Relaxed structures: ZrTaSi

Films of ZrTaSi with (001) faces were cut to different thicknesses. Each has the bulk's composition, and bare surfaces. Indices refer to the conventional cell of the ordered crystal (I4/mmm). The in-plane lattice was held at the bulk's, and all atoms relaxed.

ZrTaSi (I4/mmm), relaxed in r2SCAN+SOC:
{"group": "I4/mmm", "cell": {"a": 3.845, "c": 14.722}, "sites": [["Si", "4e", 0, 0, 0.368], ["Ta", "4c", 0, 0.5, 0], ["Zr", "4e", 0, 0, 0.1773]]}

The (001) surface of ZrTaSi (I4/mmm), 7.3 Å film, relaxed in r2SCAN:
6
Lattice="3.8442 0 0 0 3.8442 0 0 0 18.1939" pbc="T T F"
Zr 1.922 1.922 6.684
Si 0 0 7.139
Ta 1.922 0 9.097
Ta 0 1.922 9.097
Si 0 0 11.055
Zr 1.922 1.922 11.51

The (001) surface of ZrTaSi (I4/mmm), 7.3 Å film, relaxed in PBEsol:
6
Lattice="3.8138 0 0 0 3.8138 0 0 0 18.1939" pbc="T T F"
Zr 1.907 1.907 6.695
Si 0 0 7.141
Ta 1.907 0 9.097
Ta 0 1.907 9.097
Si 0 0 11.052
Zr 1.907 1.907 11.499

The (001) surface of ZrTaSi (I4/mmm), 7.3 Å film, relaxed in r2SCAN+SOC:
6
Lattice="3.8453 0 0 0 3.8453 0 0 0 18.1939" pbc="T T F"
Zr 1.923 1.923 6.687
Si 0 0 7.142
Ta 1.923 0 9.097
Ta 0 1.923 9.097
Si 0 0 11.052
Zr 1.923 1.923 11.507

The (001) surface of ZrTaSi (I4/mmm), 14.6 Å film, relaxed in r2SCAN:
12
Lattice="3.8442 0 0 0 3.8442 0 0 0 25.5084" pbc="T T F"
Zr 1.922 1.922 6.664
Si 0 0 7.136
Ta 1.922 0 9.083
Ta 0 1.922 9.083
Si 0 0 11.034
Zr 1.922 1.922 11.655
Zr 0 0 13.853
Si 1.922 1.922 14.474
Ta 1.922 0 16.426
Ta 0 1.922 16.426
Si 1.922 1.922 18.372
Zr 0 0 18.844

The (001) surface of ZrTaSi (I4/mmm), 14.6 Å film, relaxed in PBEsol:
12
Lattice="3.8138 0 0 0 3.8138 0 0 0 25.5084" pbc="T T F"
Zr 1.907 1.907 6.695
Si 0 0 7.158
Ta 1.907 0 9.105
Ta 0 1.907 9.105
Si 0 0 11.054
Zr 1.907 1.907 11.667
Zr 0 0 13.842
Si 1.907 1.907 14.455
Ta 1.907 0 16.403
Ta 0 1.907 16.403
Si 1.907 1.907 18.351
Zr 0 0 18.813

The (001) surface of ZrTaSi (I4/mmm), 14.6 Å film, relaxed in r2SCAN+SOC:
12
Lattice="3.8453 0 0 0 3.8453 0 0 0 25.5084" pbc="T T F"
Zr 1.923 1.923 6.67
Si 0 0 7.143
Ta 1.923 0 9.085
Ta 0 1.923 9.085
Si 0 0 11.033
Zr 1.923 1.923 11.656
Zr 0 0 13.852
Si 1.923 1.923 14.475
Ta 1.923 0 16.423
Ta 0 1.923 16.423
Si 1.923 1.923 18.366
Zr 0 0 18.838

The (001) surface of ZrTaSi (I4/mmm), 21.9 Å film, relaxed in r2SCAN:
18
Lattice="3.8442 0 0 0 3.8442 0 0 0 32.8228" pbc="T T F"
Zr 1.922 1.922 6.641
Si 0 0 7.113
Ta 1.922 0 9.057
Ta 0 1.922 9.057
Si 0 0 11.008
Zr 1.922 1.922 11.642
Zr 0 0 13.815
Si 1.922 1.922 14.463
Ta 1.922 0 16.411
Ta 0 1.922 16.411
Si 1.922 1.922 18.359
Zr 0 0 19.008
Zr 1.922 1.922 21.181
Si 0 0 21.815
Ta 1.922 0 23.766
Ta 0 1.922 23.766
Si 0 0 25.71
Zr 1.922 1.922 26.182

The (001) surface of ZrTaSi (I4/mmm), 21.9 Å film, relaxed in PBEsol:
18
Lattice="3.8138 0 0 0 3.8138 0 0 0 32.8228" pbc="T T F"
Zr 1.907 1.907 6.694
Si 0 0 7.159
Ta 1.907 0 9.104
Ta 0 1.907 9.104
Si 0 0 11.053
Zr 1.907 1.907 11.679
Zr 0 0 13.831
Si 1.907 1.907 14.464
Ta 1.907 0 16.411
Ta 0 1.907 16.411
Si 1.907 1.907 18.359
Zr 0 0 18.992
Zr 1.907 1.907 21.144
Si 0 0 21.77
Ta 1.907 0 23.719
Ta 0 1.907 23.719
Si 0 0 25.663
Zr 1.907 1.907 26.128

The (001) surface of ZrTaSi (I4/mmm), 21.9 Å film, relaxed in r2SCAN+SOC:
18
Lattice="3.8453 0 0 0 3.8453 0 0 0 32.8228" pbc="T T F"
Zr 1.923 1.923 6.65
Si 0 0 7.123
Ta 1.923 0 9.063
Ta 0 1.923 9.063
Si 0 0 11.01
Zr 1.923 1.923 11.646
Zr 0 0 13.817
Si 1.923 1.923 14.467
Ta 1.923 0 16.411
Ta 0 1.923 16.411
Si 1.923 1.923 18.356
Zr 0 0 19.006
Zr 1.923 1.923 21.177
Si 0 0 21.812
Ta 1.923 0 23.76
Ta 0 1.923 23.76
Si 0 0 25.7
Zr 1.923 1.923 26.173
